Computed properties of RuAl2Cu3 (Cm)

RuAl2Cu3 was modelled from RuRh2Cu3 (Cm; itself made from Rh by substitution) by replacing Rh by Al.

VASP relaxed the cell in PBE, with PBE PAW potentials (Al, Cu, Ru_pv), a 500 eV cutoff, Gaussian smearing of 0.1 eV. A copy was also relaxed with the machine-learned potential MACE-MPA-0.

Computing times, on virtual CPUs of a shared server
Method | k-points | One run
PBE (VASP) | 13×7×13 | 3.3 min on 12 CPUs
MACE-MPA-0 | n/a | under 1 s on 1 CPU
One run is the wall time to compute the 6-atom cell from scratch, at fixed geometry with those k-points, plus any analysis of its bands, orbitals and charges, which differs between methods.

The density of states is a broadened average over interpolated bands, and can be 20% or more from the value at the Fermi level itself. The spins were started parallel, and another order may lie lower.

data_RuAl2Cu3
_symmetry_space_group_name_H-M 'Cm'
_symmetry_Int_Tables_number 8
_cell_length_a 11.395
_cell_length_b 2.772
_cell_length_c 5.229
_cell_angle_alpha 90
_cell_angle_beta 105.51
_cell_angle_gamma 90
loop_
_atom_site_label
_atom_site_fract_x
_atom_site_fract_y
_atom_site_fract_z
Cu1 0.9994 0 0.9843
Cu2 0.667 0 0.3251
Cu3 0.6616 0 0.8396
Ru1 0.3409 0 0.1857
Al1 0.0095 0 0.489
Al2 0.3217 0 0.6763

At 0 K, MACE-MPA-0 finds it unstable, with imaginary vibration in a supercell of 24 atoms (down to 28i cm⁻¹).

Property | PBE | MACE-MPA-0
Formation energy (eV/atom) | −0.133 | −0.166
Spin moment per atom (μB) | 0.03 | n/a
Volume per atom (Å³) | 13.26 | 13.13
Bulk modulus (GPa) | n/a | 135
Density of states at E_F (states/eV per atom) | 0.59 | n/a

It has no band gap in PBE, and the states at the Fermi level are mainly Ru d.